Relaxed structures: Zr2Mo2C3Si

The amount of Sc in Zr2Mo2C3Si was varied, by putting it in place of one Zr atom (6-fold site) in cells of 48 and 16 atoms. In each cell the atoms and the lattice relaxed.

Sc substituting for Zr (6-fold site) in Zr2Mo2C3Si (P63mc), 8.33% Sc, relaxed in r2SCAN:
{"group": "P31m", "cell": {"a": 5.541, "c": 23.175}, "sites": [["C", "1a", 0, 0, 0.109], ["C", "1a", 0, 0, 0.3826], ["C", "2b", "1/3", "2/3", 0.1085], ["C", "2b", "1/3", "2/3", 0.3826], ["C", "3c", 0, 0.3329, 0.0039], ["C", "3c", 0, 0.3334, 0.5037], ["C", "3c", 0, 0.6666, 0.6087], ["C", "3c", 0, 0.6691, 0.8832], ["Mo", "1a", 0, 0, 0.5574], ["Mo", "2b", "1/3", "2/3", 0.5575], ["Mo", "3c", 0, 0.325, 0.8343], ["Mo", "3c", 0, 0.3333, 0.3342], ["Mo", "3c", 0, 0.6704, 0.0573], ["Sc", "1a", 0, 0, 0.9442], ["Si", "1a", 0, 0, 0.7563], ["Si", "2b", "1/3", "2/3", 0.7564], ["Si", "3c", 0, 0.6666, 0.2562], ["Zr", "2b", "1/3", "2/3", 0.9429], ["Zr", "3c", 0, 0.3332, 0.6636], ["Zr", "3c", 0, 0.3338, 0.1638], ["Zr", "3c", 0, 0.6667, 0.4427]]}

Sc substituting for Zr (6-fold site) in Zr2Mo2C3Si (P63mc), 8.33% Sc, relaxed in PBEsol:
{"group": "P31m", "cell": {"a": 5.484, "c": 23.145}, "sites": [["C", "1a", 0, 0, 0.1084], ["C", "1a", 0, 0, 0.383], ["C", "2b", "1/3", "2/3", 0.108], ["C", "2b", "1/3", "2/3", 0.383], ["C", "3c", 0, 0.3325, 0.0039], ["C", "3c", 0, 0.3334, 0.5038], ["C", "3c", 0, 0.6667, 0.6083], ["C", "3c", 0, 0.6692, 0.8836], ["Mo", "1a", 0, 0, 0.5572], ["Mo", "2b", "1/3", "2/3", 0.5572], ["Mo", "3c", 0, 0.3294, 0.8351], ["Mo", "3c", 0, 0.3333, 0.3351], ["Mo", "3c", 0, 0.6692, 0.057], ["Sc", "1a", 0, 0, 0.944], ["Si", "1a", 0, 0, 0.7561], ["Si", "2b", "1/3", "2/3", 0.7562], ["Si", "3c", 0, 0.6667, 0.2559], ["Zr", "2b", "1/3", "2/3", 0.9433], ["Zr", "3c", 0, 0.3332, 0.6632], ["Zr", "3c", 0, 0.3337, 0.1632], ["Zr", "3c", 0, 0.6667, 0.443]]}

Sc substituting for Zr (6-fold site) in Zr2Mo2C3Si (P63mc), 25% Sc, relaxed in r2SCAN:
16
Lattice="2.7614 1.5943 0 -2.7614 1.5943 0 0 0 23.2169" pbc="T T T"
C 0 0 0.083
Mo -0.92 1.594 1.301
C 0.92 1.594 2.519
Zr 0 0 3.787
Si -0.92 1.594 5.939
Mo 0 0 7.761
C 0.92 1.594 8.884
Zr -0.92 1.594 10.278
C 0 0 11.696
Mo 0.92 1.594 12.943
C -0.92 1.594 14.137
Zr 0 0 15.413
Si 0.92 1.594 17.575
Mo 0 0 19.391
C -0.92 1.594 20.488
Sc 0.92 1.594 21.932

Sc substituting for Zr (6-fold site) in Zr2Mo2C3Si (P63mc), 25% Sc, relaxed in PBEsol:
16
Lattice="2.7337 1.5783 0 -2.7337 1.5783 0 0 0 23.1637" pbc="T T T"
C 0 0 0.08
Mo -0.911 1.578 1.293
C 0.911 1.578 2.498
Zr 0 0 3.768
Si -0.911 1.578 5.917
Mo 0 0 7.76
C 0.911 1.578 8.869
Zr -0.911 1.578 10.26
C 0 0 11.673
Mo 0.911 1.578 12.909
C -0.911 1.578 14.096
Zr 0 0 15.371
Si 0.911 1.578 17.531
Mo 0 0 19.361
C -0.911 1.578 20.46
Sc 0.911 1.578 21.882
